Orthorhombic HgSiTe from first principles

This crystal was built from HgGeSe (Pmn21) by replacing Ge by Si, then replacing Se by Te.

Method
The geometry is from PBEsol (our DFT code, 420 eV cutoff) under symmetry constraints. Values from r2SCAN (our DFT code), SCAN+rVV10 (VASP) and the hybrid HSE06 (our DFT code) follow a separate relaxation.

Computing times, on virtual CPUs of a shared AMD EPYC server
Method | k-points | One run
PBEsol (our DFT code) | 12×6×8 | 2.7 min on 1 CPU
r2SCAN (our DFT code) | 12×6×8 | 2.3 min on 1 CPU
SCAN+rVV10 (VASP) | 12×6×8 | not given
HSE06 (our DFT code) | 11×6×8 | 74 s on 12 CPUs
One run is the wall time to compute the 6-atom cell from scratch, at fixed geometry with those k-points, plus any analysis of its bands, orbitals and charges, which differs between methods.

A machine-learned potential finds that this structure, once disturbed, distorts and gains at least 21 meV per atom. SCAN+rVV10 is the meta-GGA SCAN with nonlocal correlation for dispersion forces.

Structure
The crystal is orthorhombic (Pmn21). Its primitive cell in extended XYZ format, in Å:
6
Lattice="-3.9015 0 0 0 6.8519 0 0 0 -5.684" pbc="T T T"
Si 0 4.397 -2.808
Si -1.951 2.454 -5.65
Te 0 4.388 -5.524
Te -1.951 2.464 -2.682
Hg 0 0.535 -5.603
Hg -1.951 6.317 -2.761

Properties
Method | Formation energy (eV/atom) | Volume per atom (Å³) | Highest TO phonon at Γ (cm⁻¹)
PBEsol | 0.143 | 25.32 | 228
r2SCAN | 0.202 | 28.45 | 230
SCAN+rVV10 | 0.211 | 25.94 | n/a
HSE06 | 0.177 | 29.61 | 259

It has no band gap in PBEsol. The hybrid B3PW91 in the program VASP has no result, as it relaxes the crystal to another structure. The machine-learned potential SevenNet-l3i5 has no result, as it relaxes the parent to another structure.

Stability
At 0 K, PBEsol finds a vibration that is very soft or unstable, though local-orbital PBEsol in the program CP2K finds no imaginary vibration at the zone centre. In PBEsol it is unstable against its elements.